Monoclinic Hf6TaSi7 from first principles

This crystal was built from Hf6TaC7 (C2/m; itself made from HfC by substitution) by replacing C by Si.

The geometry is from PBE (VASP, 520 eV cutoff) under symmetry constraints. Values from the machine-learned potential PET-OMat-S follow a separate relaxation.

Computing times, on virtual CPUs of a shared server
Method | k-points | One run
PBE (VASP) | 8×8×3 | 3.6 min on 8 CPUs
rSCAN (VASP) | 8×8×3 | 5.1 min on 16 CPUs
PET-OMat-S | n/a | under 1 s on 1 CPU
One run is the wall time to compute the 14-atom cell from scratch, at fixed geometry with those k-points, plus any analysis of its bands, orbitals and charges, which differs between methods.

The density of states is a broadened average over interpolated bands, and can be 20% or more from the value at the Fermi level itself.

The crystal is monoclinic, C2/m (No. 12), with a = 12.496 Å, b = 3.763 Å, c = 11.281 Å, β = 95.7°. Its sites are Si 4i (0.1367, 0, 0.0675), 4i (0.4264, 0, 0.2078), 2c (0, 0, 1/2), 4i (0.2880, 0, 0.6426); Hf 4i (0.0687, 0, 0.2843), 4i (0.3570, 0, 0.4254), 4i (0.7799, 0, 0.1412); Ta 2b (0, 1/2, 0).

Property | PBE | PET-OMat-S
Formation energy (eV/atom) | −0.491 | −0.489
Volume per atom (Å³) | 18.85 | 18.86
Bulk modulus (GPa) | n/a | 119
Density of states within 0.4 eV of E_F (states/eV per atom) | 0.35 | n/a

It has no band gap in PBE, and the states at the Fermi level are mainly Hf d and Si p.

At 0 K, PET-OMat-S finds no imaginary vibration in a supercell of 56 atoms.